Relaxed structures: ZnSnCTe

The amount of Sb in strained ZnSnCTe was varied, by putting it in place of one Sn atom in cells of 32 and 16 atoms. In each cell the atoms and the lattice normal to the strained plane relaxed.

ZnSnCTe (I212121), under -1% of biaxial strain in the (001) plane ({001} on the underlying tetragonal axes), relaxed in PBE (GPAW):
{"group": "I2_12_12_1", "cell": {"a": 5.321, "b": 5.438, "c": 12.186}, "sites": [["C", "4b", 0.25, 0.4996, 0.5], ["Sn", "4c", 0, 0.25, 0.9075], ["Te", "4a", 0.2083, 0, 0.25], ["Zn", "4c", 0, 0.25, 0.4334]]}

Sb substituting for Sn in ZnSnCTe (I212121), under -1% of biaxial strain in the (001) plane ({001} on the underlying tetragonal axes), 25% Sb, relaxed in PBE (GPAW):
16
Lattice="-2.7189 2.6607 6.1501 2.7189 -2.6607 6.1501 5.4378 5.3214 0" pbc="T T T"
Sb 0 1.33 1.91
Zn 2.719 3.991 2.316
C 1.355 0.02 3.093
C 4.072 2.666 3.067
Zn 2.727 1.343 3.897
Sn 5.418 3.997 4.199
Te 4.164 0.294 6.1
Te 6.711 2.367 6.1
Te 1.354 2.443 6.172
Te 4.084 5.539 6.172
Sn 2.719 3.991 8.1
Zn 0 1.33 8.419
C 1.364 -0.02 9.243
C 4.085 2.656 9.217
Zn 5.429 3.979 10.047
Sn 2.739 1.325 10.349
